Relaxed structures: PtNi3

In PtNi3, every Pt atom was replaced by Co, Pd or Sn. Each began in the structure of PtNi3, and the atoms and the lattice relaxed within its symmetry.

PtNi3 (I4/mmm), spin-polarized, relaxed in r2SCAN:
{"group": "I4/mmm", "cell": {"a": 3.627, "c": 14.436}, "sites": [["Ni", "4c", 0, 0.5, 0], ["Ni", "4d", 0, 0.5, 0.25], ["Ni", "4e", 0, 0, 0.125], ["Pt", "4e", 0, 0, 0.3748]]}

PtNi3 (I4/mmm), spin-polarized, relaxed in PBEsol:
{"group": "I4/mmm", "cell": {"a": 3.602, "c": 14.39}, "sites": [["Ni", "4c", 0, 0.5, 0], ["Ni", "4d", 0, 0.5, 0.25], ["Ni", "4e", 0, 0, 0.1248], ["Pt", "4e", 0, 0, 0.3748]]}

PtNi3 (I4/mmm), spin-polarized, relaxed in r2SCAN+rVV10:
{"group": "I4/mmm", "cell": {"a": 3.614, "c": 14.385}, "sites": [["Ni", "4c", 0, 0.5, 0], ["Ni", "4d", 0, 0.5, 0.25], ["Ni", "4e", 0, 0, 0.1249], ["Pt", "4e", 0, 0, 0.3748]]}

PtNi3 (I4/mmm), spin-polarized, relaxed in HSE06:
{"group": "I4/mmm", "cell": {"a": 3.708, "c": 14.477}, "sites": [["Ni", "4c", 0, 0.5, 0], ["Ni", "4d", 0, 0.5, 0.25], ["Ni", "4e", 0, 0, 0.1255], ["Pt", "4e", 0, 0, 0.3754]]}

CoNi3 (I4/mmm), spin-polarized, relaxed in r2SCAN+rVV10:
{"group": "I4/mmm", "cell": {"a": 3.453, "c": 14.05}, "sites": [["Co", "4e", 0, 0, 0.3731], ["Ni", "4c", 0, 0.5, 0], ["Ni", "4d", 0, 0.5, 0.25], ["Ni", "4e", 0, 0, 0.1233]]}

CoNi3 (I4/mmm), spin-polarized, relaxed in HSE06:
{"group": "I4/mmm", "cell": {"a": 3.486, "c": 14.686}, "sites": [["Co", "4e", 0, 0, 0.3736], ["Ni", "4c", 0, 0.5, 0], ["Ni", "4d", 0, 0.5, 0.25], ["Ni", "4e", 0, 0, 0.1244]]}

PdNi3 (I4/mmm), spin-polarized, relaxed in r2SCAN:
{"group": "I4/mmm", "cell": {"a": 3.61, "c": 14.413}, "sites": [["Ni", "4c", 0, 0.5, 0], ["Ni", "4d", 0, 0.5, 0.25], ["Ni", "4e", 0, 0, 0.1256], ["Pd", "4e", 0, 0, 0.3753]]}

PdNi3 (I4/mmm), spin-polarized, relaxed in r2SCAN+rVV10:
{"group": "I4/mmm", "cell": {"a": 3.596, "c": 14.359}, "sites": [["Ni", "4c", 0, 0.5, 0], ["Ni", "4d", 0, 0.5, 0.25], ["Ni", "4e", 0, 0, 0.1255], ["Pd", "4e", 0, 0, 0.3752]]}

PdNi3 (I4/mmm), spin-polarized, relaxed in HSE06:
{"group": "I4/mmm", "cell": {"a": 3.694, "c": 14.585}, "sites": [["Ni", "4c", 0, 0.5, 0], ["Ni", "4d", 0, 0.5, 0.25], ["Ni", "4e", 0, 0, 0.1254], ["Pd", "4e", 0, 0, 0.3747]]}

SnNi3 (I4/mmm), relaxed in r2SCAN+rVV10:
{"group": "I4/mmm", "cell": {"a": 3.712, "c": 14.433}, "sites": [["Ni", "4c", 0, 0.5, 0], ["Ni", "4d", 0, 0.5, 0.25], ["Ni", "4e", 0, 0, 0.124], ["Sn", "4e", 0, 0, 0.3736]]}

SnNi3 (I4/mmm), relaxed in HSE06:
{"group": "I4/mmm", "cell": {"a": 3.738, "c": 14.348}, "sites": [["Ni", "4c", 0, 0.5, 0], ["Ni", "4d", 0, 0.5, 0.25], ["Ni", "4e", 0, 0, 0.1248], ["Sn", "4e", 0, 0, 0.3736]]}

CoNi3 (I4/mmm), held on the lattice of PtNi3, spin-polarized, relaxed in r2SCAN:
{"group": "I4/mmm", "cell": {"a": 3.627, "c": 14.437}, "sites": [["Co", "4e", 0, 0, 0.3741], ["Ni", "4c", 0, 0.5, 0], ["Ni", "4d", 0, 0.5, 0.25], ["Ni", "4e", 0, 0, 0.1236]]}

CoNi3 (I4/mmm), held on the lattice of PtNi3, spin-polarized, relaxed in PBEsol:
{"group": "I4/mmm", "cell": {"a": 3.602, "c": 14.39}, "sites": [["Co", "4e", 0, 0, 0.3733], ["Ni", "4c", 0, 0.5, 0], ["Ni", "4d", 0, 0.5, 0.25], ["Ni", "4e", 0, 0, 0.1232]]}

CoNi3 (I4/mmm), held on the lattice of PtNi3, spin-polarized, relaxed in r2SCAN+rVV10:
{"group": "I4/mmm", "cell": {"a": 3.614, "c": 14.383}, "sites": [["Co", "4e", 0, 0, 0.374], ["Ni", "4c", 0, 0.5, 0], ["Ni", "4d", 0, 0.5, 0.25], ["Ni", "4e", 0, 0, 0.1236]]}
